Relaxed structures: CoPt3Se8

The amount of Pd in CoPt3Se8 was varied, by putting it in place of one Pt atom in cells of 48 and 24 atoms. In each cell the atoms and the lattice relaxed.

Pd substituting for Pt in CoPt3Se8 (R-3m), 8.33% Pd, relaxed in r2SCAN+rVV10:
{"group": "C2/m", "cell": {"a": 13.844, "b": 14.625, "c": 10.122, "beta": 93.76}, "sites": [["Co", "4h", 0, 0.25, 0.5], ["Co", "4i", 0.25, 0.5, 0.0003], ["Pd", "2d", 0, 0.5, 0.5], ["Pt", "2c", 0, 0, 0.5], ["Pt", "4e", 0.25, 0.25, 0], ["Pt", "8j", 0.1246, 0.3751, 0.2503], ["Pt", "8j", 0.1249, 0.125, 0.2498], ["Se", "4i", 0.0028, 0.5, 0.2542], ["Se", "4i", 0.0032, 0, 0.2545], ["Se", "4i", 0.2476, 0.5, 0.2361], ["Se", "4i", 0.2478, 0, 0.2355], ["Se", "8j", 0.0019, 0.2498, 0.264], ["Se", "8j", 0.1172, 0.3691, 0.4967], ["Se", "8j", 0.1176, 0.1303, 0.4964], ["Se", "8j", 0.1324, 0.3805, 0.0037], ["Se", "8j", 0.1326, 0.1196, 0.0033], ["Se", "8j", 0.2465, 0.2501, 0.2455]]}

Pd substituting for Pt in CoPt3Se8 (R-3m), 8.33% Pd, relaxed in rVV10:
{"group": "C2/m", "cell": {"a": 13.993, "b": 14.925, "c": 10.281, "beta": 94.67}, "sites": [["Co", "4h", 0, 0.2501, 0.5], ["Co", "4i", 0.2499, 0, 0.9996], ["Pd", "2d", 0, 0.5, 0.5], ["Pt", "2c", 0, 0, 0.5], ["Pt", "4e", 0.25, 0.25, 0], ["Pt", "8j", 0.1246, 0.3751, 0.2503], ["Pt", "8j", 0.1249, 0.125, 0.2498], ["Se", "4i", 0.0016, 0.5, 0.2527], ["Se", "4i", 0.0018, 0, 0.2531], ["Se", "4i", 0.249, 0.5, 0.2369], ["Se", "4i", 0.2491, 0, 0.236], ["Se", "8j", 0.0005, 0.2499, 0.2634], ["Se", "8j", 0.1182, 0.3686, 0.4982], ["Se", "8j", 0.1186, 0.1308, 0.4978], ["Se", "8j", 0.1315, 0.1192, 0.0017], ["Se", "8j", 0.1315, 0.381, 0.0022], ["Se", "8j", 0.2478, 0.2501, 0.247]]}

Pd substituting for Pt in CoPt3Se8 (R-3m), 16.7% Pd, relaxed in r2SCAN+rVV10:
{"group": "C2/m", "cell": {"a": 12.619, "b": 7.309, "c": 11.835, "beta": 111.01}, "sites": [["Co", "2a", 0, 0, 0], ["Co", "2d", 0, 0.5, 0.5], ["Pd", "2c", 0, 0, 0.5], ["Pt", "2b", 0, 0.5, 0], ["Pt", "4e", 0.25, 0.25, 0], ["Pt", "4f", 0.25, 0.25, 0.5], ["Se", "4i", 0.1206, 0, 0.8837], ["Se", "4i", 0.1207, 0.5, 0.3836], ["Se", "4i", 0.1266, 0.5, 0.88], ["Se", "4i", 0.1269, 0, 0.3799], ["Se", "8j", 0.1185, 0.2619, 0.6158], ["Se", "8j", 0.1187, 0.239, 0.1163]]}

Pd substituting for Pt in CoPt3Se8 (R-3m), 16.7% Pd, relaxed in rVV10:
{"group": "C2/m", "cell": {"a": 12.887, "b": 7.461, "c": 11.929, "beta": 111.41}, "sites": [["Co", "2a", 0, 0, 0], ["Co", "2d", 0, 0.5, 0.5], ["Pd", "2c", 0, 0, 0.5], ["Pt", "2b", 0, 0.5, 0], ["Pt", "4e", 0.25, 0.25, 0], ["Pt", "4f", 0.25, 0.25, 0.5], ["Se", "4i", 0.1193, 0, 0.8822], ["Se", "4i", 0.1194, 0.5, 0.3821], ["Se", "4i", 0.1258, 0.5, 0.8782], ["Se", "4i", 0.126, 0, 0.378], ["Se", "8j", 0.119, 0.2628, 0.6174], ["Se", "8j", 0.1192, 0.2381, 0.1178]]}
